Magnetic moments of CoZr2O5 (Cmcm)

The starting structure is that of MgTi2O5 (Cmcm), with Mg replaced by Co, and Ti replaced by Zr.

VASP relaxed the atoms and the lattice in PBE+U, with PBE PAW potentials (O, Co, Zr_sv), a 520 eV cutoff, Gaussian smearing of 0.05 eV, U = 3.32 eV on Co d and 6×6×2 k-points along the computed cell's own vectors. r2SCAN was run once at that geometry, with no U, from the same starting spins. The spins are collinear and spin–orbit coupling is left out, so no moment has an orbital part. An atom's moment is the part within a sphere round it, so the atoms' moments needn't add up to the cell's. In a test, such moments on V to Ni lay typically 0.2 to 0.4 μB from measured ordered moments. In a test, a search of spin orders like the one below ended with antiparallel spins for three in four known antiferromagnets, and with parallel ones for seven in eight ferromagnets.

Computing times, on virtual CPUs of a shared server
Method | k-points | Work | Runs | Total CPU time
PBE+U (VASP) | 6×6×2 | 1 cell of 16 atoms, relaxed | 3 | 42 min
r2SCAN (VASP) | 6×6×2 | 1 cell of 16 atoms, fixed geometry | 1 | 40 min
A total includes any relaxation, mostly from another method's geometry, and further runs for band edges, spin states, other properties or references, whose cells and meshes can differ.

The PBE+U formation energy is against the pure elements, each relaxed by the same method but with no U on Co. It includes the fitted corrections of Wang et al. (2021) that the Materials Project uses: −0.687 eV for each O and −1.638 eV for each Co. In a test on known compounds, such values lay typically 0.05 eV per atom from measured enthalpies, and over 0.18 in one case of ten. It doesn't show whether the crystal is stable against other compounds.

The crystal is orthorhombic, Cmcm (No. 63), with a = 4.002 Å, b = 10.433 Å, c = 10.587 Å. These and the sites are of the conventional cell, and the computed one has 16 atoms.

Element | Site | Position | Spin moment in PBE+U (μB) | Spin moment in r2SCAN (μB)
O | 8f | 0, 0.1937, 0.5655 | 0.02 | 0.03
O | 8f | 0, 0.5483, 0.1131 | 0.03 | 0.04
O | 4c | 0, 0.2729, 1/4 | 0.06 | 0.08
Co | 4c | 0, 0.6816, 1/4 | 2.73 | 2.70
Zr | 8f | 0, 0.3622, 0.0692 | 0.02 | 0.02

Property | Method and value
Net spin moment of the 16-atom cell | PBE+U gives 6.00 μB, r2SCAN gives 6.00 μB
Formation energy | PBE+U gives −3.223 eV/atom
Volume | PBE+U gives 13.81 Å³ per atom

In PBE+U the state given has parallel spins, and a gap at the computed k-points. Its spins started with sizes of 4 μB on Co. The crystal was first relaxed from a start with parallel spins, and one other pattern of signs was then tried at that geometry. The first state is the one given. The other had antiparallel spins that cancel, and lay within 1 meV per atom of Co of it, above or below. So small a difference leaves the true order open. The relaxation kept the symmetry of the atoms and their starting spins. Any distortions of under 0.02 Å were then averaged out.